Zr3PdSi3 (C2/m)

This crystal was built from Zr3CoSi3 (C2/m) by replacing Co by Pd.

The geometry is from r2SCAN (VASP, 450 eV cutoff) under symmetry constraints. Single-point runs followed with N12 (VASP). Values from PBEsol (Quantum ESPRESSO) and the machine-learned potential PET-OMat-S follow a separate relaxation.

Computing times, on virtual CPUs of a shared Intel Xeon server
Method | k-points | One run
r2SCAN (VASP) | 9×9×3 | not given
r2SCAN (GPAW) | 9×9×3 | 34 min on 8 CPUs
PBEsol (Quantum ESPRESSO) | 9×9×3 | not given
N12 (VASP) | 9×9×3 | not given
PET-OMat-S | n/a | under 1 s on 1 CPU
PBEsol+DMFT (w2dynamics) | 10×10×10 | not given
One run is the wall time to compute the 14-atom cell from scratch, at fixed geometry with those k-points, plus any analysis of its bands, orbitals and charges, which differs between methods. DMFT's k-points and times are for primitive cells, which can have fewer atoms, and one run covers its bands and all the iterations of its loop.

N12 is a nonseparable gradient functional of the Minnesota family, fitted to molecules and solids. The density of states is a broadened average over interpolated bands, and can be 20% or more from the value at the Fermi level itself.

Property | Method and value
Formation energy (eV/atom) | r2SCAN gives −0.980, PBEsol gives −1.017, PET-OMat-S gives −0.935
Volume per atom (Å³) | r2SCAN gives 17.28, PBEsol gives 16.92, PET-OMat-S gives 17.42
Bulk modulus (GPa) | PET-OMat-S gives 147
Density of states within 0.4 eV of E_F (states/eV per atom) | r2SCAN gives 0.42, PBEsol gives 0.45, N12 gives 0.47

It has no band gap in r2SCAN, and the states at the Fermi level are mainly Zr d. Dynamical mean-field theory (PBEsol+DMFT in w2dynamics; U = 5.1 eV and J = 0.7 eV on Pd d) describes the paramagnet at 600 K. Such results depend on U and J. The paramagnet is a Fermi liquid. It has a mass enhancement of 1.0 and no large unscreened d moment.

At 0 K, PET-OMat-S finds no imaginary vibration in a supercell of 56 atoms.

The crystal is monoclinic (C2/m). Its primitive cell in POSCAR format:
Zr3PdSi3
1.0
5.0858 -1.9525 0.0301
5.0858 1.9525 0.0301
-4.5232 0 12.1543
Si Pd Zr
6 2 6
Direct
0.3785 0.3785 0.4547
0.6215 0.6215 0.5453
0.3875 0.3875 0.9246
0.6125 0.6125 0.0754
0.472 0.472 0.7709
0.528 0.528 0.2291
0.2632 0.2632 0.5972
0.7368 0.7368 0.4028
0.0138 0.0138 0.3719
0.9862 0.9862 0.6281
0.1096 0.1096 0.9227
0.8904 0.8904 0.0773
0.2446 0.2446 0.2237
0.7554 0.7554 0.7763